Relaxed structures: Si3GeO8

One point defect at a time was put into Si3GeO8: Si vacancy (site 1 of 2); Ge-on-Si antisite (site 1 of 2). The perfect cell has 24 atoms. Its lattice was held, and the atoms relaxed.

A neutral Si vacancy (site 1 of 2) in Si3GeO8 (C2), 24-atom cell, spin-polarized, relaxed in r2SCAN (VASP) (doubtful):
23
Lattice="4.9858 4.9858 0 4.9914 -4.9914 -0.0136 -4.979 -0.0068 -6.9213" pbc="T T T"
O 0.622 -2.455 -6.277
O -3.745 0.004 -6.286
O 1.661 -0.092 -6.187
O 1.602 2.479 -5.817
Si 0.95 -1.213 -5.281
Si 1.116 3.866 -5.147
O 4.549 -1.216 -4.734
O -0.409 -0.594 -4.636
O 1.893 -1.635 -4.029
O 1.962 4.223 -3.802
Ge 3.499 -1.484 -3.383
Ge 3.604 3.971 -3.246
O 3.832 2.232 -3.031
O 3.791 -3.135 -2.759
O 3.649 -0.268 -2.157
O 0.541 1.021 -1.754
Si 3.899 1.279 -1.722
O 3.919 4.564 -1.574
O 5.344 1.426 -1.017
O 3.088 -3.501 -0.79
O 2.749 1.71 -0.656
Si 1.217 1.348 -0.241
Si 6.605 1.328 -0.022

A neutral Si vacancy (site 1 of 2) in Si3GeO8 (C2), 24-atom cell, spin-polarized, relaxed in PBEsol (GPAW):
23
Lattice="4.9998 4.9998 0 5.0059 -5.0059 -0.017 -4.991 -0.0088 -6.9629" pbc="T T T"
O -3.697 -0.087 -6.4
O 1.647 -0.166 -6.307
O 0.607 -2.552 -6.24
O 1.621 2.408 -5.763
Si 0.943 -1.24 -5.311
Si 1.127 3.854 -5.179
O 4.542 -1.186 -4.808
O -0.433 -0.57 -4.708
O 1.876 -1.588 -4.01
O 1.941 4.272 -3.811
Ge 3.526 -1.467 -3.401
Ge 3.611 4.003 -3.279
O 3.839 2.242 -3.087
O 3.775 -3.129 -2.752
O 3.703 -0.261 -2.137
O 0.536 1.048 -1.773
Si 3.914 1.317 -1.738
O 3.958 4.596 -1.601
O 5.369 1.519 -1.026
O 3.118 -3.542 -0.772
O 2.753 1.76 -0.662
Si 1.221 1.324 -0.248
Si 6.625 1.32 -0.016

A neutral Ge-on-Si antisite (site 1 of 2) in Si3GeO8 (C2), 24-atom cell, relaxed in r2SCAN (VASP):
24
Lattice="4.9858 4.9858 0 4.9914 -4.9914 -0.0136 -4.979 -0.0068 -6.9213" pbc="T T T"
Si -3.353 1.555 -6.905
Si 1.519 1.551 -6.924
O 1.252 3.071 -6.461
O 1.426 -1.921 -6.408
O 1.293 -4.421 -5.689
O 1.144 0.575 -5.695
Si 0.938 -0.949 -5.215
Si 0.933 4.051 -5.221
O -0.633 -1.189 -4.893
O 4.347 -1.012 -4.871
O 1.758 3.637 -3.885
O 1.754 -1.218 -3.838
Ge 3.432 -1.497 -3.477
Ge 3.43 3.378 -3.481
O 3.65 -3.208 -3.204
O 3.671 1.702 -3.078
O 3.877 -0.661 -2.015
O 3.853 4.238 -2.024
Ge 4.057 -4.036 -1.723
Si 4.071 0.926 -1.709
O 5.614 1.208 -1.313
O 0.719 1.26 -1.291
O 3.161 1.369 -0.449
O 8.068 1.411 -0.364

A neutral Ge-on-Si antisite (site 1 of 2) in Si3GeO8 (C2), 24-atom cell, relaxed in PBEsol (GPAW):
24
Lattice="4.9998 4.9998 0 5.0059 -5.0059 -0.017 -4.991 -0.0088 -6.9629" pbc="T T T"
Si 1.533 1.557 -6.966
Si -3.358 1.562 -6.95
O 1.436 -1.903 -6.474
O 1.265 3.103 -6.525
O 1.294 -4.411 -5.703
O 1.146 0.6 -5.704
Si 0.934 4.064 -5.251
Si 0.938 -0.95 -5.247
O -0.659 -1.185 -4.949
O 4.336 -1.01 -4.928
O 1.737 3.637 -3.886
O 1.733 -1.236 -3.841
Ge 3.44 -1.507 -3.5
Ge 3.438 3.387 -3.501
O 3.653 -3.246 -3.253
O 3.679 1.682 -3.119
O 3.894 -0.686 -2.009
O 3.869 4.223 -2.007
Ge 4.07 -4.051 -1.738
Si 4.088 0.924 -1.722
O 5.656 1.202 -1.341
O 0.749 1.255 -1.327
O 3.193 1.38 -0.434
O 8.119 1.424 -0.34
